Relaxed structures: Ta3B4

In Ta3B4, one Ta atom in 15 (7-fold site) was replaced by Sn or Bi. All runs used one cell of 35 atoms, in which the atoms and the lattice relaxed.

Sn substituting for Ta (7-fold site) in Ta3B4 (Immm), 1 in 15, relaxed in r2SCAN:
35
Lattice="6.2281 -3.3183 0 3.1149 6.638 0 4.6715 1.6599 7.0465" pbc="T T T"
Ta 6.224 -3.311 0.001
Ta 6.233 -0.007 0.001
Ta 3.127 3.313 0.003
Ta 6.216 3.326 0.003
B 4.661 -1.661 0.901
B 4.677 1.624 0.882
B 1.567 1.662 0.901
B 7.786 1.66 0.899
B 4.667 5.014 0.882
B 3.121 1.605 1.817
B 6.237 1.609 1.832
B 9.334 1.711 1.832
B 6.222 5.033 1.817
B 6.228 -1.659 1.866
Ta 4.677 -0.032 2.604
Ta 7.813 -0.004 2.602
Ta 7.758 3.325 2.602
Ta 4.666 6.67 2.604
Sn 4.672 3.319 2.775
Ta 6.223 1.647 4.444
Ta 9.349 1.673 4.444
Ta 9.343 4.979 4.446
Ta 9.332 -1.664 4.465
Ta 6.24 4.984 4.465
B 7.777 0.01 5.157
B 7.795 3.311 5.157
B 10.907 3.326 5.16
B 7.78 6.632 5.16
B 4.672 3.319 5.306
B 9.335 0.006 6.145
B 6.237 3.314 6.145
B 9.349 3.317 6.133
B 12.457 3.32 6.142
B 9.338 6.642 6.133
Ta 7.786 1.66 7.02

Sn substituting for Ta (7-fold site) in Ta3B4 (Immm), 1 in 15, relaxed in PBEsol:
35
Lattice="6.2113 -3.3018 0 3.1068 6.6056 0 4.659 1.6519 7.0271" pbc="T T T"
Ta 6.207 -3.295 0
Ta 6.216 -0.005 0
Ta 3.119 3.297 0.003
Ta 6.2 3.309 0.003
B 4.65 -1.653 0.899
B 4.664 1.615 0.881
B 1.562 1.654 0.899
B 7.765 1.652 0.897
B 4.654 4.991 0.881
B 3.111 1.596 1.814
B 6.222 1.6 1.829
B 9.308 1.705 1.829
B 6.208 5.01 1.814
B 6.212 -1.65 1.86
Ta 4.665 -0.03 2.598
Ta 7.79 -0.004 2.597
Ta 7.74 3.309 2.597
Ta 4.654 6.637 2.598
Sn 4.659 3.303 2.769
Ta 6.207 1.639 4.43
Ta 9.323 1.666 4.43
Ta 9.318 4.955 4.433
Ta 9.306 -1.656 4.451
Ta 6.224 4.961 4.451
B 7.757 0.01 5.141
B 7.773 3.295 5.141
B 10.877 3.31 5.144
B 7.759 6.6 5.144
B 4.659 3.303 5.291
B 9.308 0.006 6.128
B 6.221 3.299 6.128
B 9.323 3.302 6.115
B 12.424 3.304 6.124
B 9.313 6.609 6.115
Ta 7.765 1.652 7.002

Bi substituting for Ta (7-fold site) in Ta3B4 (Immm), 1 in 15, relaxed in r2SCAN:
35
Lattice="6.2531 -3.3414 0 3.125 6.6801 0 4.689 1.6693 7.0972" pbc="T T T"
Ta 6.242 -3.317 0.002
Ta 6.263 -0.025 0.002
Ta 3.137 3.332 0.003
Ta 6.24 3.347 0.003
B 4.684 -1.668 0.903
B 4.696 1.597 0.876
B 1.568 1.667 0.903
B 7.815 1.669 0.896
B 4.682 5.082 0.876
B 3.114 1.579 1.789
B 6.28 1.583 1.804
B 9.35 1.755 1.804
B 6.263 5.1 1.789
B 6.253 -1.671 1.876
Ta 4.696 -0.04 2.613
Ta 7.818 -0.009 2.616
Ta 7.813 3.347 2.616
Ta 4.681 6.719 2.613
Bi 4.689 3.339 2.85
Ta 9.349 -1.698 4.528
Ta 6.261 1.642 4.497
Ta 9.37 1.696 4.497
Ta 6.282 5.036 4.528
Ta 9.378 5.009 4.486
B 7.806 0.005 5.196
B 7.825 3.332 5.196
B 10.943 3.338 5.21
B 7.813 6.68 5.21
B 4.689 3.339 5.374
B 9.366 0.005 6.199
B 6.265 3.333 6.199
B 9.385 3.335 6.18
B 12.504 3.338 6.19
B 9.37 6.682 6.18
Ta 7.815 1.669 7.056

Bi substituting for Ta (7-fold site) in Ta3B4 (Immm), 1 in 15, relaxed in PBEsol:
35
Lattice="6.2379 -3.3226 0 3.1181 6.6435 0 4.678 1.6604 7.0733" pbc="T T T"
Ta 6.228 -3.301 0.001
Ta 6.247 -0.022 0.001
Ta 3.129 3.315 0.003
Ta 6.226 3.328 0.003
B 4.674 -1.66 0.901
B 4.684 1.588 0.874
B 1.563 1.659 0.901
B 7.797 1.66 0.895
B 4.672 5.054 0.874
B 3.105 1.572 1.789
B 6.266 1.576 1.804
B 9.328 1.745 1.804
B 6.251 5.071 1.789
B 6.238 -1.662 1.87
Ta 4.686 -0.037 2.607
Ta 7.797 -0.009 2.61
Ta 7.797 3.329 2.61
Ta 4.67 6.68 2.607
Bi 4.678 3.321 2.83
Ta 9.326 -1.687 4.508
Ta 6.246 1.634 4.479
Ta 9.347 1.686 4.479
Ta 6.267 5.007 4.508
Ta 9.356 4.982 4.469
B 7.788 0.005 5.176
B 7.805 3.315 5.176
B 10.917 3.32 5.189
B 7.795 6.644 5.189
B 4.678 3.321 5.353
B 9.343 0.005 6.177
B 6.251 3.315 6.177
B 9.363 3.319 6.158
B 12.475 3.321 6.168
B 9.349 6.645 6.158
Ta 7.797 1.66 7.035
